Relaxed structures from a DFT study of N on F's site in AlF3 (R-3c)

They can include metastable forms and reference structures, such as a clean host or a free molecule. Learned potentials proposed many of the starting structures, and made any amorphous part.

A periodic cell (16 Al, 47 F and 1 N atoms, charge -1, net moment 1 μB), relaxed in HSE06:
64
Lattice="-4.884 -8.4593 0 -9.768 0 0 -4.884 -2.8198 -8.323" pbc="T T T"
Al -17.09 -7.052 -8.321
Al -12.204 -7.036 -8.313
Al -9.781 -2.828 -8.312
F -13.652 -3.995 -7.43
F -14.251 -9.874 -7.273
F -9.351 -9.867 -7.304
F -16.082 -8.112 -7.284
F -11.183 -8.11 -7.284
F -13.641 -7.422 -7.29
F -8.758 -7.394 -7.304
F -11.81 -5.642 -7.279
F -6.909 -5.643 -7.281
F -8.736 -3.877 -7.279
F -11.2 -3.175 -7.322
F -6.302 -3.176 -7.278
Al -14.66 -8.463 -6.224
Al -9.748 -8.468 -6.236
Al -12.274 -4.18 -6.203
Al -7.314 -4.233 -6.238
F -15.641 -9.484 -5.175
F -10.783 -9.513 -5.207
F -13.21 -8.804 -5.203
F -8.331 -8.672 -5.194
F -10.196 -7.052 -5.204
F -15.079 -7.048 -5.202
F -13.216 -5.427 -5.212
F -8.327 -5.297 -5.202
F -10.758 -4.618 -5.23
F -5.9 -4.588 -5.198
N -12.881 -2.82 -5.203
F -7.725 -2.82 -5.203
Al -12.197 -9.868 -4.167
Al -14.632 -5.633 -4.169
Al -9.777 -5.639 -4.181
Al -2.506 -1.461 -4.202
F -11.792 -8.459 -3.123
F -6.925 -8.46 -3.124
F -13.641 -6.707 -3.103
F -8.756 -6.681 -3.116
F -11.198 -5.99 -3.121
F -6.298 -5.992 -3.121
F -9.366 -4.229 -3.131
F -4.467 -4.235 -3.1
F -11.198 -2.468 -3.085
F -6.302 -2.467 -3.127
F -8.735 -1.766 -3.127
F -3.884 -1.648 -2.975
Al -12.206 -7.05 -2.084
Al -7.32 -7.066 -2.093
Al -9.781 -2.815 -2.094
Al -4.872 -2.803 -2.082
F -13.221 -8.104 -1.054
F -10.777 -7.395 -1.053
F -8.353 -3.186 -1.055
F -10.203 -1.397 -1.079
F -8.353 -8.095 -1.026
F -5.901 -7.411 -1.036
F -12.61 -5.641 -1.041
F -7.711 -5.64 -1.042
F -10.776 -3.887 -1.029
F -5.9 -3.869 -1.045
F -3.453 -3.178 -1.029
F -5.319 -1.425 -1.004
Al -9.756 -0.02 -0.001

A periodic cell (16 Al, 47 F and 1 N atoms, charge -2), relaxed in HSE06:
64
Lattice="-4.884 -8.4593 0 -9.768 0 0 -4.884 -2.8198 -8.323" pbc="T T T"
Al -12.187 -7.015 -8.293
Al -14.614 -2.847 -8.303
Al -9.781 -2.836 -8.306
F -13.671 -4.059 -7.475
F -9.375 -9.815 -7.374
F -14.24 -9.881 -7.268
F -16.08 -8.117 -7.287
F -11.171 -8.09 -7.263
F -13.642 -7.446 -7.3
F -8.752 -7.371 -7.312
F -11.82 -5.631 -7.272
F -6.889 -5.642 -7.283
F -8.71 -3.882 -7.283
F -11.178 -3.191 -7.335
F -6.296 -3.168 -7.273
Al -14.665 -8.474 -6.214
Al -9.712 -8.479 -6.224
Al -7.296 -4.234 -6.236
Al -12.336 -4.084 -6.126
F -15.618 -9.492 -5.164
F -10.78 -9.505 -5.211
F -13.196 -8.803 -5.201
F -8.312 -8.573 -5.176
F -15.085 -7.056 -5.205
F -10.202 -7.046 -5.2
F -13.197 -5.523 -5.227
F -8.313 -5.299 -5.205
F -10.736 -4.608 -5.237
F -5.897 -4.597 -5.194
N -13.014 -2.817 -5.208
F -7.719 -2.821 -5.203
Al -12.335 -1.556 -4.281
Al -12.179 -9.868 -4.17
Al -14.597 -5.624 -4.181
Al -9.782 -5.629 -4.191
F -11.773 -8.461 -3.122
F -6.934 -8.473 -3.131
F -13.636 -6.732 -3.094
F -8.758 -6.658 -3.106
F -11.196 -5.987 -3.117
F -6.286 -6.012 -3.142
F -9.355 -4.224 -3.136
F -11.177 -2.455 -3.074
F -6.295 -2.476 -3.133
F -8.71 -1.762 -3.123
F -4.49 -4.288 -3.033
F -3.902 -1.587 -2.931
Al -12.198 -7.052 -2.082
Al -7.303 -7.088 -2.112
Al -9.78 -2.808 -2.099
Al -4.846 -2.797 -2.103
F -13.197 -8.113 -1.05
F -10.764 -7.388 -1.058
F -5.887 -7.44 -1.052
F -8.351 -3.2 -1.068
F -10.199 -1.394 -1.086
F -8.351 -8.081 -1.014
F -12.604 -5.641 -1.041
F -7.658 -5.641 -1.041
F -10.764 -3.894 -1.024
F -5.886 -3.843 -1.03
F -3.43 -3.171 -1.032
F -5.314 -1.429 -0.999
Al -12.198 -4.231 0

A periodic cell (16 Al, 47 F and 1 N atoms, charge +1, net moment 1 μB), relaxed in HSE06:
64
Lattice="-4.884 -8.4593 0 -9.768 0 0 -4.884 -2.8198 -8.323" pbc="T T T"
F -11.738 -5.59 -7.41
F -14.246 -9.88 -7.306
F -16.035 -8.081 -7.277
F -11.18 -8.095 -7.303
F -13.593 -7.352 -7.273
F -8.751 -7.437 -7.309
F -6.978 -5.623 -7.297
F -13.694 -4.034 -7.287
F -6.365 -3.196 -7.32
F -9.384 -9.942 -7.242
F -8.873 -3.839 -7.219
F -11.771 -2.394 -6.755
Al -9.762 -8.477 -6.252
Al -14.611 -8.418 -6.239
Al -12.373 -4.545 -6.192
Al -7.341 -4.241 -6.223
N -12.352 -2.774 -5.53
F -10.833 -4.69 -5.282
F -10.76 -9.525 -5.189
F -13.167 -8.781 -5.235
F -8.303 -8.774 -5.223
F -10.176 -7.085 -5.196
F -15.104 -7.049 -5.173
F -8.355 -5.297 -5.191
F -5.877 -4.596 -5.222
F -7.718 -2.824 -5.201
F -15.548 -9.441 -5.122
F -13.238 -5.518 -5.118
Al -12.2 -9.866 -4.166
Al -17.033 -9.783 -4.169
Al -9.778 -5.687 -4.156
Al -4.942 -5.676 -4.106
F -9.412 -4.245 -3.165
F -4.437 -4.223 -3.179
F -11.207 -2.47 -3.156
F -3.831 -1.775 -3.182
F -11.817 -8.471 -3.093
F -6.851 -8.403 -3.14
F -8.754 -6.723 -3.095
F -11.204 -6.041 -3.101
F -6.363 -5.893 -3.1
F -6.286 -2.448 -3.11
F -8.751 -1.777 -3.147
F -13.712 -6.73 -3.03
Al -12.238 -7.082 -2.052
Al -7.276 -7.022 -2.101
Al -9.776 -2.832 -2.111
Al -4.857 -2.822 -2.11
F -8.198 -8.178 -1.093
F -5.854 -7.37 -1.053
F -10.787 -3.873 -1.05
F -5.887 -3.905 -1.098
F -8.337 -3.21 -1.09
F -3.454 -3.185 -1.068
F -10.188 -1.413 -1.079
F -13.2 -8.16 -0.972
F -10.795 -7.485 -0.958
F -12.59 -5.673 -1.016
F -7.764 -5.688 -1.016
F -5.257 -1.398 -0.993
Al -9.57 -8.415 -0.113
Al -7.306 -4.258 -0.062
Al -12.203 -4.237 -0.004
Al -0.027 -0.038 -0.005

A periodic cell (16 Al, 47 F and 1 N atoms, charge +2), relaxed in DD-RSH-CAM:
64
Lattice="-4.884 -8.4593 0 -9.768 0 0 -4.884 -2.8198 -8.323" pbc="T T T"
Al -17.077 -7.066 -8.317
F -13.845 -4.038 -7.393
F -6.38 -3.293 -7.399
F -14.337 -9.858 -7.345
F -15.947 -7.959 -7.272
F -11.1 -8.009 -7.31
F -8.659 -7.612 -7.297
F -11.813 -5.597 -7.341
F -7.157 -5.643 -7.256
F -9.517 -10.005 -7.195
F -13.501 -7.424 -7.234
F -8.858 -3.747 -7.182
F -11.755 -2.41 -6.809
Al -12.678 -4.586 -6.355
Al -9.752 -8.496 -6.251
Al -14.598 -8.436 -6.243
Al -7.357 -4.232 -6.233
N -12.151 -2.932 -5.635
F -11.088 -3.902 -5.419
F -5.917 -4.731 -5.266
F -15.649 -9.377 -5.171
F -10.819 -9.349 -5.155
F -8.359 -8.979 -5.202
F -13.246 -8.929 -5.227
F -14.932 -7.067 -5.151
F -10.025 -6.979 -5.243
F -7.536 -2.824 -5.212
F -8.481 -5.138 -5.133
F -13.226 -5.392 -5.039
Al -7.306 -1.416 -4.154
Al -16.996 -9.806 -4.127
Al -4.955 -5.693 -4.077
Al -9.637 -5.812 -4.001
F -11.15 -6.15 -3.19
F -4.595 -4.234 -3.167
F -11.108 -2.439 -3.202
F -8.668 -1.958 -3.158
F -3.719 -1.913 -3.168
F -11.976 -8.475 -3.083
F -6.897 -8.447 -3.098
F -6.364 -6.012 -3.138
F -9.526 -4.336 -3.086
F -6.191 -2.32 -3.109
F -8.682 -6.804 -3.029
F -13.67 -6.626 -2.989
Al -7.231 -7.057 -2.061
Al -9.764 -2.838 -2.094
Al -4.848 -2.83 -2.097
Al -12.234 -7.089 -2.045
F -10.106 -1.347 -1.183
F -5.848 -7.361 -1.066
F -5.96 -3.796 -1.089
F -3.522 -3.327 -1.052
F -8.171 -8.116 -1.03
F -10.791 -7.582 -1.021
F -12.402 -5.674 -1.031
F -7.668 -5.688 -1.031
F -10.84 -3.72 -1.012
F -8.402 -3.279 -1.025
F -5.113 -1.408 -0.989
F -13.237 -8.052 -0.922
Al -4.97 -8.463 -0.062
Al -9.552 -8.408 -0.117
Al -7.291 -4.284 -0.063

A periodic cell (16 Al, 47 F and 1 N atoms, charge +1, net moment 3 μB), relaxed in DD-RSH-CAM:
64
Lattice="-4.884 -8.4593 0 -9.768 0 0 -4.884 -2.8198 -8.323" pbc="T T T"
F -11.104 -8.105 -7.363
F -11.736 -5.771 -7.38
F -13.509 -3.884 -7.369
F -14.391 -9.87 -7.287
F -15.987 -7.974 -7.28
F -8.669 -7.55 -7.277
F -7.066 -5.644 -7.281
F -8.67 -3.744 -7.29
F -6.195 -3.314 -7.27
F -9.4 -9.943 -7.184
F -13.528 -7.5 -7.239
F -11.145 -3.298 -7.226
Al -12.154 -4.471 -6.416
Al -14.649 -8.464 -6.244
Al -9.767 -8.458 -6.248
Al -7.322 -4.232 -6.244
F -10.075 -7.013 -5.254
F -13.284 -5.249 -5.317
F -15.815 -9.451 -5.225
F -10.841 -9.383 -5.197
F -13.323 -8.954 -5.192
F -14.958 -7.089 -5.152
F -8.438 -5.15 -5.212
F -10.93 -4.652 -5.181
F -5.959 -4.72 -5.206
N -13.113 -2.821 -5.203
F -7.562 -2.821 -5.203
F -8.398 -8.851 -5.089
Al -14.65 -5.644 -4.157
Al -9.765 -5.639 -4.162
Al -7.322 -1.411 -4.161
Al -7.27 -9.631 -3.989
F -8.645 -6.605 -3.166
F -4.516 -4.159 -3.221
F -11.146 -2.347 -3.179
F -11.95 -8.459 -3.124
F -13.55 -6.552 -3.131
F -11.105 -6.127 -3.126
F -9.506 -4.234 -3.117
F -6.193 -2.328 -3.137
F -8.672 -1.898 -3.117
F -6.852 -8.334 -3.023
F -6.217 -6.001 -3.041
F -3.74 -1.758 -3.036
Al -12.203 -7.05 -2.081
Al -9.761 -2.819 -2.081
Al -4.877 -2.826 -2.076
Al -7.315 -6.977 -2.029
F -8.412 -8.01 -1.072
F -5.978 -3.865 -1.147
F -10.072 -1.373 -1.091
F -13.305 -7.977 -1.041
F -10.86 -7.549 -1.031
F -12.459 -5.641 -1.042
F -7.746 -5.64 -1.043
F -10.857 -3.734 -1.049
F -8.411 -3.27 -1.011
F -3.538 -3.306 -1.04
F -5.187 -1.45 -0.992
F -5.977 -7.416 -0.936
Al -7.315 -4.306 -0.053
Al -14.645 -8.456 -0.007
Al -12.203 -4.232 -0.002
Al -4.877 -0.004 -0.002

A periodic cell (16 Al, 47 F and 1 N atoms, net moment 2 μB), relaxed in DD-RSH-CAM:
64
Lattice="-4.884 -8.4593 0 -9.768 0 0 -4.884 -2.8198 -8.323" pbc="T T T"
F -13.583 -3.854 -7.356
F -14.398 -9.88 -7.272
F -16.011 -7.993 -7.278
F -11.12 -8.039 -7.31
F -13.565 -7.522 -7.279
F -8.689 -7.526 -7.295
F -11.886 -5.693 -7.319
F -7.057 -5.642 -7.282
F -8.683 -3.762 -7.28
F -11.134 -3.324 -7.324
F -6.242 -3.288 -7.284
F -9.45 -9.905 -7.238
Al -12.218 -4.315 -6.307
Al -14.655 -8.459 -6.235
Al -9.763 -8.461 -6.24
Al -7.324 -4.231 -6.243
F -15.73 -9.373 -5.171
F -10.842 -9.406 -5.197
F -13.286 -8.925 -5.206
F -8.407 -8.834 -5.16
F -14.949 -7.057 -5.188
F -10.064 -7.044 -5.22
F -13.291 -5.268 -5.245
F -8.402 -5.175 -5.198
F -10.846 -4.729 -5.234
F -5.959 -4.694 -5.207
N -12.51 -2.821 -5.203
F -7.597 -2.82 -5.204
Al -14.647 -5.641 -4.165
Al -9.77 -5.643 -4.17
Al -7.323 -1.412 -4.163
Al -7.335 -9.788 -4.098
F -4.566 -4.199 -3.166
F -11.94 -8.462 -3.121
F -7.002 -8.411 -3.085
F -13.573 -6.578 -3.112
F -8.68 -6.581 -3.127
F -11.127 -6.111 -3.128
F -6.236 -6.064 -3.097
F -9.514 -4.225 -3.132
F -6.241 -2.357 -3.123
F -11.134 -2.32 -3.082
F -8.682 -1.883 -3.126
F -3.815 -1.79 -3.05
Al -12.207 -7.051 -2.082
Al -7.323 -7.025 -2.064
Al -9.77 -2.815 -2.079
Al -4.881 -2.819 -2.082
F -10.844 -7.521 -1.051
F -5.965 -3.804 -1.076
F -10.055 -1.391 -1.062
F -13.292 -7.985 -1.037
F -8.407 -7.994 -1.038
F -5.965 -7.477 -1.006
F -12.472 -5.64 -1.042
F -7.644 -5.64 -1.042
F -10.844 -3.76 -1.03
F -8.407 -3.287 -1.043
F -3.525 -3.297 -1.045
F -5.171 -1.43 -1.022
Al -7.323 -4.258 -0.018
Al -12.207 -4.232 0
Al -9.765 -0.004 -0.001
Al -4.886 -0.008 -0.003

A periodic cell (16 Al, 47 F and 1 N atoms, charge -1, net moment 1 μB), relaxed in DD-RSH-CAM:
64
Lattice="-4.884 -8.4593 0 -9.768 0 0 -4.884 -2.8198 -8.323" pbc="T T T"
Al -17.091 -7.052 -8.321
Al -12.206 -7.042 -8.313
Al -9.782 -2.829 -8.313
F -13.587 -3.896 -7.442
F -14.384 -9.876 -7.273
F -9.472 -9.876 -7.289
F -16.015 -7.998 -7.285
F -11.119 -8.011 -7.288
F -13.574 -7.533 -7.284
F -8.696 -7.506 -7.306
F -11.922 -5.654 -7.285
F -7.042 -5.642 -7.28
F -8.671 -3.763 -7.278
F -11.134 -3.308 -7.335
F -6.243 -3.285 -7.285
Al -14.664 -8.465 -6.223
Al -9.746 -8.467 -6.234
Al -12.267 -4.193 -6.216
Al -7.312 -4.23 -6.24
F -15.71 -9.364 -5.17
F -10.839 -9.406 -5.201
F -13.272 -8.919 -5.204
F -8.388 -8.747 -5.177
F -14.96 -7.057 -5.194
F -10.077 -7.043 -5.213
F -13.271 -5.353 -5.228
F -8.389 -5.181 -5.2
F -10.826 -4.736 -5.234
F -5.956 -4.695 -5.203
N -12.763 -2.82 -5.204
F -7.596 -2.82 -5.203
Al -14.63 -5.635 -4.171
Al -9.78 -5.636 -4.182
Al -7.312 -1.412 -4.166
Al -2.499 -1.449 -4.189
F -11.926 -8.461 -3.124
F -7.038 -8.45 -3.118
F -13.579 -6.596 -3.1
F -8.689 -6.569 -3.122
F -11.131 -6.104 -3.12
F -6.234 -6.092 -3.118
F -9.499 -4.227 -3.13
F -4.588 -4.227 -3.115
F -6.243 -2.358 -3.121
F -11.134 -2.336 -3.071
F -8.671 -1.88 -3.128
F -3.819 -1.747 -2.964
Al -7.322 -7.06 -2.092
Al -12.207 -7.05 -2.084
Al -9.781 -2.813 -2.092
Al -4.873 -2.807 -2.082
F -13.292 -7.987 -1.055
F -10.843 -7.508 -1.054
F -5.967 -3.77 -1.052
F -10.074 -1.393 -1.081
F -8.418 -7.987 -1.033
F -5.967 -7.511 -1.029
F -12.481 -5.64 -1.042
F -7.593 -5.64 -1.042
F -10.843 -3.773 -1.027
F -8.418 -3.293 -1.048
F -3.524 -3.294 -1.027
F -5.189 -1.428 -1.003
Al -9.757 -0.015 -0.001

A periodic cell (16 Al, 47 F and 1 N atoms, charge -2), relaxed in DD-RSH-CAM:
64
Lattice="-4.884 -8.4593 0 -9.768 0 0 -4.884 -2.8198 -8.323" pbc="T T T"
Al -17.081 -7.053 -8.322
Al -12.191 -7.026 -8.297
Al -14.618 -2.842 -8.309
Al -9.783 -2.839 -8.305
F -13.601 -3.965 -7.499
F -14.372 -9.883 -7.267
F -9.49 -9.841 -7.337
F -16.012 -8.006 -7.291
F -11.106 -8.003 -7.273
F -13.574 -7.552 -7.289
F -8.692 -7.488 -7.314
F -11.92 -5.651 -7.282
F -7.02 -5.642 -7.282
F -8.649 -3.769 -7.28
F -11.115 -3.327 -7.348
F -6.239 -3.277 -7.283
Al -14.667 -8.476 -6.211
Al -9.715 -8.478 -6.221
Al -7.293 -4.23 -6.238
Al -12.323 -4.103 -6.143
F -13.253 -5.462 -5.253
F -15.681 -9.376 -5.157
F -10.827 -9.405 -5.199
F -13.252 -8.915 -5.202
F -14.979 -7.068 -5.192
F -10.098 -7.032 -5.216
F -8.37 -5.186 -5.203
F -10.8 -4.723 -5.244
F -5.945 -4.697 -5.205
N -12.901 -2.816 -5.208
F -7.591 -2.821 -5.203
F -8.369 -8.635 -5.149
Al -12.321 -1.538 -4.264
Al -14.599 -5.625 -4.183
Al -9.785 -5.626 -4.194
Al -7.293 -1.413 -4.167
F -11.904 -8.463 -3.122
F -7.035 -8.454 -3.12
F -13.575 -6.615 -3.092
F -8.69 -6.552 -3.118
F -11.128 -6.097 -3.114
F -6.222 -6.1 -3.133
F -4.605 -4.262 -3.069
F -9.487 -4.223 -3.136
F -6.239 -2.367 -3.123
F -11.115 -2.321 -3.061
F -8.649 -1.876 -3.127
F -3.831 -1.683 -2.909
Al -12.197 -7.05 -2.083
Al -7.307 -7.077 -2.108
Al -9.782 -2.805 -2.1
Al -4.85 -2.802 -2.097
F -13.273 -7.995 -1.057
F -10.831 -7.499 -1.057
F -8.416 -3.305 -1.059
F -10.075 -1.389 -1.092
F -8.417 -7.976 -1.022
F -5.953 -7.526 -1.037
F -12.479 -5.641 -1.041
F -7.556 -5.64 -1.042
F -10.831 -3.783 -1.024
F -5.953 -3.755 -1.045
F -3.505 -3.289 -1.025
F -5.19 -1.432 -0.994

A periodic cell (16 Al, 47 F and 1 N atoms, charge +1, net moment 1 μB), relaxed in DD-RSH-CAM:
64
Lattice="-4.884 -8.4593 0 -9.768 0 0 -4.884 -2.8198 -8.323" pbc="T T T"
F -11.838 -5.585 -7.419
F -14.347 -9.861 -7.336
F -15.972 -7.971 -7.283
F -11.111 -7.994 -7.303
F -8.677 -7.562 -7.314
F -13.528 -7.449 -7.263
F -7.113 -5.63 -7.296
F -13.65 -3.945 -7.272
F -6.319 -3.3 -7.336
F -9.487 -9.951 -7.234
F -8.828 -3.742 -7.216
F -11.721 -2.424 -6.684
Al -9.755 -8.481 -6.255
Al -14.613 -8.424 -6.245
Al -12.383 -4.534 -6.194
Al -7.347 -4.245 -6.229
N -12.302 -2.785 -5.494
F -10.885 -4.792 -5.29
F -15.645 -9.351 -5.156
F -10.82 -9.416 -5.193
F -13.238 -8.906 -5.241
F -8.362 -8.892 -5.217
F -14.975 -7.064 -5.162
F -10.03 -7.081 -5.203
F -8.415 -5.184 -5.183
F -5.943 -4.708 -5.233
F -7.585 -2.825 -5.212
F -13.299 -5.402 -5.113
Al -17.039 -9.783 -4.156
Al -9.778 -5.684 -4.16
Al -7.313 -1.412 -4.169
Al -4.942 -5.679 -4.107
F -9.549 -4.251 -3.158
F -4.571 -4.217 -3.178
F -8.685 -1.901 -3.156
F -3.771 -1.869 -3.165
F -11.952 -8.475 -3.099
F -6.974 -8.403 -3.139
F -8.697 -6.606 -3.094
F -11.15 -6.153 -3.121
F -6.304 -5.999 -3.102
F -11.134 -2.356 -3.147
F -6.216 -2.334 -3.114
F -13.651 -6.626 -3.026
Al -12.234 -7.083 -2.057
Al -7.274 -7.02 -2.1
Al -9.77 -2.835 -2.109
Al -4.857 -2.823 -2.107
F -8.265 -8.063 -1.097
F -5.903 -7.477 -1.064
F -5.95 -3.802 -1.103
F -8.399 -3.317 -1.081
F -3.515 -3.303 -1.074
F -10.05 -1.417 -1.077
F -13.246 -8.052 -0.959
F -10.838 -7.586 -0.979
F -12.445 -5.675 -1.024
F -7.634 -5.683 -1.012
F -10.846 -3.762 -1.046
F -5.141 -1.407 -0.986
Al -9.581 -8.4 -0.115
Al -7.298 -4.256 -0.058
Al -12.202 -4.239 -0.009
Al -9.789 -0.04 -0.005

A periodic cell (16 Al and 48 F atoms), relaxed in DD-RSH-CAM:
64
Lattice="-4.884 -8.4593 0 -9.768 0 0 -4.884 -2.8198 -8.323" pbc="T T T"
Al -14.593 -11.165 -8.286
Al -12.16 -7.16 -8.288
Al -5.018 -2.809 -8.288
Al -12.216 -4.225 -8.227
F -11.733 -5.667 -7.433
F -13.71 -3.929 -7.434
F -11.215 -3.085 -7.433
F -9.439 -9.905 -7.3
F -14.298 -9.793 -7.289
F -11.12 -8.104 -7.29
F -16.001 -7.977 -7.306
F -8.696 -7.534 -7.308
F -13.574 -7.437 -7.301
F -7.078 -5.623 -7.305
F -8.759 -3.793 -7.302
F -6.358 -3.241 -7.294
Al -14.69 -8.428 -6.2
Al -9.741 -8.441 -6.2
Al -7.341 -4.261 -6.202
F -15.764 -9.458 -5.245
F -10.834 -9.432 -5.215
F -13.284 -8.88 -5.217
F -10.098 -6.994 -5.249
F -5.913 -4.675 -5.246
F -7.653 -2.817 -5.22
F -8.412 -8.755 -5.136
F -15.08 -7.117 -5.138
F -13.224 -5.547 -5.074
F -8.28 -5.254 -5.134
F -10.565 -4.429 -5.077
F -12.873 -2.685 -5.076
Al -12.22 -9.864 -4.204
Al -14.593 -5.677 -4.188
Al -9.773 -5.554 -4.187
Al -2.525 -1.438 -4.185
F -11.87 -8.465 -3.147
F -7.012 -8.469 -3.119
F -8.727 -6.608 -3.124
F -6.26 -6.056 -3.123
F -11.134 -6.033 -3.134
F -4.559 -4.261 -3.131
F -11.197 -2.383 -3.132
F -6.3 -2.411 -3.15
F -8.724 -1.802 -3.15
F -13.658 -6.732 -2.907
F -9.327 -4.217 -2.906
F -3.908 -1.722 -2.904
Al -7.334 -7.043 -2.152
Al -12.129 -7.028 -2.145
Al -4.926 -2.898 -2.143
Al -9.835 -2.746 -2.145
F -10.72 -7.462 -1.131
F -7.707 -5.638 -1.05
F -6.003 -3.906 -1.13
F -10.164 -1.309 -1.132
F -8.368 -8.066 -1.048
F -5.931 -7.427 -1.05
F -12.459 -5.694 -1.008
F -10.825 -3.695 -1.006
F -3.605 -3.28 -1.007
F -12.986 -8.384 -0.925
F -8.227 -2.798 -0.921
F -5.68 -1.486 -0.929
Al -2.452 -4.224 -0.006

A periodic cell (16 Al, 47 F and 1 N atoms, charge +4), relaxed in HSE06:
64
Lattice="-4.884 -8.4593 0 -9.768 0 0 -4.884 -2.8198 -8.323" pbc="T T T"
Al -17.063 -7.05 -8.291
Al -9.874 -11.253 -8.248
Al -14.55 -11.12 -8.247
Al -12.087 -7.155 -8.216
F -11.232 -3.055 -7.484
F -11.587 -5.594 -7.435
F -15.979 -8.038 -7.253
F -8.694 -7.494 -7.258
F -6.992 -5.619 -7.254
F -13.562 -4.012 -7.333
F -9.236 -9.996 -7.192
F -14.156 -9.769 -7.244
F -11.11 -8.191 -7.233
F -13.525 -7.245 -7.161
F -8.849 -3.859 -7.23
F -6.31 -3.2 -7.202
Al -9.688 -8.5 -6.188
Al -14.606 -8.398 -6.191
Al -7.385 -4.245 -6.202
F -12.997 -5.302 -5.367
N -13.149 -4.039 -5.42
F -11.987 -3.576 -5.323
F -15.685 -9.505 -5.166
F -10.725 -9.531 -5.171
F -13.2 -8.774 -5.164
F -10.109 -7.028 -5.167
F -7.733 -2.824 -5.189
F -8.28 -8.876 -5.117
F -15.041 -7.042 -5.074
F -8.447 -5.244 -5.142
F -5.928 -4.695 -5.132
Al -12.18 -9.873 -4.186
Al -9.608 -5.806 -3.979
Al -7.208 -9.595 -3.95
Al -5.172 -5.756 -3.913
F -11.237 -5.897 -3.282
F -4.386 -4.292 -3.243
F -11.208 -2.46 -3.179
F -6.257 -2.502 -3.15
F -11.782 -8.44 -3.118
F -9.378 -4.266 -3.067
F -8.732 -1.773 -3.116
F -3.784 -1.787 -3.105
F -6.721 -8.303 -2.952
F -13.69 -6.699 -3.017
F -8.755 -6.874 -2.949
F -6.526 -5.843 -2.906
Al -12.111 -7.003 -2.136
Al -4.859 -2.903 -2.131
Al -9.794 -2.775 -2.109
Al -7.341 -7.02 -1.85
F -10.631 -7.365 -1.145
F -5.91 -3.998 -1.123
F -10.187 -1.322 -1.057
F -12.52 -5.699 -1.02
F -10.729 -3.788 -1.002
F -3.504 -3.216 -1.039
F -8.158 -2.819 -0.96
F -5.596 -1.461 -1.031
F -12.992 -8.427 -0.946
F -8.237 -8.238 -0.939
F -5.831 -7.253 -0.912
F -7.885 -5.627 -0.886
Al -7.223 -1.422 -0.148

A periodic cell (16 Al, 47 F and 1 N atoms, charge +3, net moment 1 μB), relaxed in HSE06:
64
Lattice="-4.884 -8.4593 0 -9.768 0 0 -4.884 -2.8198 -8.323" pbc="T T T"
Al -7.334 -7.034 -8.297
Al -14.599 -11.143 -8.249
Al -12.14 -7.144 -8.247
Al -5.033 -2.811 -8.248
F -11.667 -5.603 -7.447
F -13.696 -3.975 -7.424
F -11.285 -3.036 -7.434
F -16.026 -8.027 -7.255
F -7.008 -5.61 -7.254
F -9.311 -9.947 -7.243
F -14.205 -9.778 -7.247
F -11.154 -8.163 -7.245
F -8.726 -7.464 -7.246
F -13.587 -7.279 -7.23
F -8.871 -3.868 -7.235
F -6.408 -3.158 -7.244
Al -9.734 -8.495 -6.204
Al -14.637 -8.387 -6.204
Al -7.393 -4.23 -6.2
F -15.716 -9.485 -5.177
F -10.769 -9.528 -5.186
F -8.33 -8.922 -5.153
F -13.228 -8.765 -5.184
F -10.13 -7.031 -5.162
F -12.851 -5.27 -5.176
F -5.905 -4.616 -5.176
F -10.937 -4.375 -5.211
F -7.77 -2.819 -5.178
F -15.008 -6.988 -5.13
F -8.422 -5.251 -5.131
N -12.244 -4.088 -5.043
Al -12.217 -9.853 -4.189
Al -7.267 -9.666 -3.994
Al -9.666 -5.752 -4.007
Al -5.07 -5.664 -4.002
F -11.212 -5.931 -3.171
F -4.439 -4.229 -3.191
F -11.231 -2.48 -3.197
F -11.801 -8.431 -3.132
F -6.308 -2.463 -3.131
F -8.774 -1.743 -3.133
F -3.836 -1.749 -3.072
F -6.799 -8.351 -3
F -8.758 -6.82 -2.998
F -13.682 -6.671 -3.035
F -6.45 -5.892 -2.995
F -9.364 -4.245 -3.041
Al -12.161 -7.019 -2.104
Al -4.905 -2.868 -2.111
Al -9.818 -2.759 -2.109
Al -7.342 -7.02 -1.924
F -10.681 -7.367 -1.114
F -5.95 -3.972 -1.122
F -10.258 -1.302 -1.117
F -13.005 -8.385 -0.981
F -8.294 -8.193 -0.967
F -5.859 -7.279 -0.957
F -12.568 -5.681 -1.003
F -7.869 -5.616 -0.958
F -10.777 -3.776 -1.011
F -3.547 -3.178 -1.009
F -8.214 -2.801 -0.976
F -5.667 -1.442 -0.98
Al -7.336 -1.385 -0.043

A periodic cell (16 Al, 47 F and 1 N atoms, charge +4), relaxed in DD-RSH-CAM:
64
Lattice="-4.884 -8.4593 0 -9.768 0 0 -4.884 -2.8198 -8.323" pbc="T T T"
Al -17.066 -7.051 -8.297
Al -14.584 -11.109 -8.244
Al -12.069 -7.138 -8.212
Al -4.99 -2.845 -8.245
F -11.654 -5.568 -7.478
F -11.239 -3.093 -7.524
F -13.548 -3.967 -7.42
F -14.302 -9.746 -7.256
F -8.606 -7.63 -7.25
F -9.343 -10.023 -7.191
F -11.024 -8.073 -7.237
F -15.912 -7.894 -7.245
F -7.151 -5.631 -7.243
F -8.829 -3.765 -7.213
F -6.27 -3.338 -7.221
F -13.462 -7.307 -7.147
Al -9.674 -8.522 -6.191
Al -14.606 -8.377 -6.189
Al -7.4 -4.251 -6.201
F -13.037 -5.234 -5.373
N -13.042 -4.01 -5.391
F -11.893 -3.667 -5.35
F -10.79 -9.437 -5.195
F -13.258 -8.881 -5.187
F -7.613 -2.827 -5.206
F -15.747 -9.372 -5.149
F -8.346 -9.032 -5.101
F -9.942 -7.054 -5.14
F -8.511 -5.13 -5.109
F -5.986 -4.789 -5.122
F -14.901 -7.023 -5.048
Al -12.181 -9.874 -4.199
Al -9.586 -5.805 -3.956
Al -7.227 -9.588 -3.929
Al -5.169 -5.756 -3.894
F -11.196 -5.994 -3.303
F -4.475 -4.266 -3.264
F -11.154 -2.399 -3.22
F -6.204 -2.414 -3.171
F -11.882 -8.439 -3.147
F -8.684 -1.867 -3.142
F -13.648 -6.606 -2.992
F -9.464 -4.282 -3.023
F -3.731 -1.845 -3.044
F -6.83 -8.312 -2.919
F -8.708 -6.774 -2.895
F -6.455 -5.926 -2.855
Al -12.105 -7.024 -2.138
Al -4.883 -2.901 -2.126
Al -9.793 -2.761 -2.117
Al -7.334 -7.024 -1.807
F -10.651 -7.448 -1.184
F -5.978 -3.942 -1.156
F -10.126 -1.298 -1.122
F -12.973 -8.394 -0.973
F -12.396 -5.699 -1.027
F -10.796 -3.677 -1.006
F -3.579 -3.316 -1.028
F -8.188 -2.811 -0.965
F -5.614 -1.494 -1.022
F -8.289 -8.169 -0.91
F -5.87 -7.344 -0.886
F -7.797 -5.631 -0.85
Al -7.256 -1.408 -0.19
